Relaxed structures: La3TlC

One point defect at a time was put into La3TlC: C vacancy; La vacancy; La interstitial. The perfect cell has 35 atoms. Its lattice was held, and the atoms relaxed.

La3TlC (Pm-3m), relaxed in r2SCAN:
{"group": "Pm-3m", "cell": {"a": 5.245}, "sites": [["C", "1b", 0.5, 0.5, 0.5], ["La", "3c", 0, 0.5, 0.5], ["Tl", "1a", 0, 0, 0]]}

A neutral C vacancy in La3TlC (Pm-3m), 35-atom cell, relaxed in r2SCAN:
{"group": "R-3", "cell": {"a": 19.625, "c": 9.085}, "sites": [["C", "18f", 0.0448, 0.2318, 0.178], ["La", "9e", 0, 0.5, 0], ["La", "18f", 0.0227, 0.6193, 0.3299], ["La", "18f", 0.0235, 0.1225, 0.3244], ["La", "18f", 0.073, 0.8573, 0.9991], ["Tl", "3a", 0, 0, 0], ["Tl", "18f", 0.0474, 0.2379, 0.6675]]}

A neutral C vacancy in La3TlC (Pm-3m), 35-atom cell, relaxed in PBEsol:
{"group": "R-3", "cell": {"a": 19.317, "c": 8.942}, "sites": [["C", "18f", 0.0444, 0.2311, 0.1784], ["La", "9e", 0, 0.5, 0], ["La", "18f", 0.022, 0.6187, 0.3285], ["La", "18f", 0.0232, 0.1218, 0.3275], ["La", "18f", 0.0729, 0.8578, 0.9991], ["Tl", "3a", 0, 0, 0], ["Tl", "18f", 0.0473, 0.2377, 0.6674]]}

A neutral La vacancy in La3TlC (Pm-3m), 35-atom cell, relaxed in r2SCAN:
34
Lattice="5.245 -5.245 -5.245 -5.245 0 -10.4901 10.4901 5.245 0" pbc="T T T"
C 2.835 -2.571 -13.065
La 5.243 -2.317 -13.119
La 8.422 0.167 -13.11
La 2.356 -2.629 -10.547
La 2.623 2.623 -10.49
La 8.177 2.675 -10.54
Tl 5.229 -0.019 -10.423
Tl 10.544 -0.128 -10.328
Tl -0.057 0.183 -10.302
La 5.221 -2.672 -8.1
La 5.31 2.638 -7.991
C 7.91 2.614 -7.995
C 2.623 -2.623 -7.868
La 13.146 -0.054 -7.869
La 7.868 0 -7.868
La 2.589 0.054 -7.866
La -2.697 0.151 -7.87
C 2.726 2.695 -7.839
C 7.825 -2.614 -7.74
La 10.515 2.672 -7.635
Tl 5.191 0.128 -5.407
Tl 10.506 0.019 -5.313
La 2.647 2.643 -5.283
La 7.558 -2.675 -5.195
La 2.889 -2.616 -5.188
Tl 0 0 -5.245
La 7.843 2.602 -5.207
C 7.764 2.55 -2.651
C 12.9 2.571 -2.67
La 2.697 -0.151 -2.62
La 7.313 -0.167 -2.626
La 10.492 2.317 -2.616
La 5.181 2.607 -2.499
Tl 10.547 5.062 -0.188

A neutral La vacancy in La3TlC (Pm-3m), 35-atom cell, relaxed in PBEsol:
34
Lattice="5.1627 -5.1627 -5.1627 -5.1627 0 -10.3254 10.3254 5.1627 0" pbc="T T T"
C 2.79 -2.532 -12.868
La 5.174 -2.3 -12.917
La 8.293 0.148 -12.907
La 2.319 -2.58 -10.381
La 8.066 2.608 -10.396
La 7.727 -2.555 -10.341
Tl 5.144 -0.013 -10.262
La 2.581 2.581 -10.325
Tl 10.38 -0.138 -10.158
Tl -0.059 0.184 -10.122
La 5.138 -2.651 -7.975
La 5.218 2.622 -7.858
C 7.783 2.587 -7.869
La 12.931 -0.053 -7.752
La -2.696 0.137 -7.76
C 2.581 -2.581 -7.744
La 7.744 0 -7.744
La 2.557 0.053 -7.736
C 2.672 2.674 -7.711
C 7.705 -2.587 -7.619
La 0.025 -2.512 -7.513
Tl 5.108 0.138 -5.33
Tl 0 0 -5.163
Tl 10.344 0.013 -5.226
La 2.844 -2.582 -5.107
La 7.423 -2.608 -5.092
La 7.761 2.555 -5.147
La 2.696 -0.137 -2.565
La 7.195 -0.148 -2.581
La 10.314 2.3 -2.571
C 7.653 2.488 -2.615
C 12.698 2.532 -2.621
La 5.107 2.54 -2.467
Tl 10.384 4.979 -0.204

A neutral La interstitial in La3TlC (Pm-3m), 35-atom cell, relaxed in r2SCAN:
36
Lattice="5.245 -5.245 -5.245 -5.245 0 -10.4901 10.4901 5.245 0" pbc="T T T"
Tl 0.116 -5.146 -15.681
La 5.235 -3.237 -13.208
La 0 -2.623 -13.113
C 2.734 -2.482 -13.116
La 5.245 0 -13.113
La 8.461 -0.018 -13.114
C 7.756 2.482 -13.109
La 2.834 -2.451 -10.489
La 7.545 -2.484 -10.479
Tl -0.116 -0.099 -10.544
Tl 10.569 0.05 -10.49
La 2.623 2.623 -10.49
La 7.664 2.566 -10.472
Tl 5.183 0.063 -9.955
La 0 -2.571 -8.119
La 13.055 0.01 -8.035
C 7.92 -2.665 -7.888
C 2.623 -2.623 -7.868
La 7.868 0 -7.868
La -2.732 -0.012 -7.792
C 7.815 2.665 -7.848
C 2.456 2.763 -7.843
La 2.681 -0.01 -7.7
La 5.245 -2.674 -7.616
La 5.246 2.555 -7.615
Tl 10.552 -0.063 -5.781
La 8.071 -2.566 -5.263
La 8.19 2.484 -5.257
La 2.411 -2.794 -5.247
Tl 0 0 -5.245
Tl 5.167 -0.05 -5.245
La 5.244 2.69 -2.875
La 2.732 0.012 -2.698
La 7.274 0.018 -2.621
C 8.034 2.482 -2.647
La 10.5 3.237 -2.527

A neutral La interstitial in La3TlC (Pm-3m), 35-atom cell, relaxed in PBEsol:
36
Lattice="5.1627 -5.1627 -5.1627 -5.1627 0 -10.3254 10.3254 5.1627 0" pbc="T T T"
Tl 0.143 -5.043 -15.43
La 0 -2.581 -12.907
C 2.716 -2.412 -12.909
La 5.163 0 -12.907
La 8.376 -0.013 -12.893
C 7.609 2.412 -12.904
Tl -0.143 -0.119 -10.384
La 2.779 -2.4 -10.314
La 7.424 -2.43 -10.306
Tl 10.433 0.049 -10.299
La 7.533 2.517 -10.295
La 2.581 2.581 -10.325
Tl 5.082 0.086 -9.781
La -0.002 -2.552 -7.978
La 12.898 -0.017 -7.9
C 7.807 -2.631 -7.77
La -0.021 1.945 -7.836
C 2.581 -2.581 -7.744
La -2.648 0.016 -7.672
La 7.744 0 -7.744
C 7.681 2.631 -7.718
C 2.378 2.761 -7.722
La 2.59 0.017 -7.588
La 5.164 -2.611 -7.51
La 5.142 2.559 -7.497
Tl 10.406 -0.086 -5.707
La 2.383 -2.763 -5.174
La 7.955 -2.517 -5.193
Tl 0 0 -5.163
Tl 5.056 -0.049 -5.189
La 8.064 2.43 -5.182
La 5.184 2.604 -2.829
La 2.648 -0.016 -2.653
La 7.112 0.013 -2.595
C 7.947 2.401 -2.604
La 10.346 3.218 -2.489
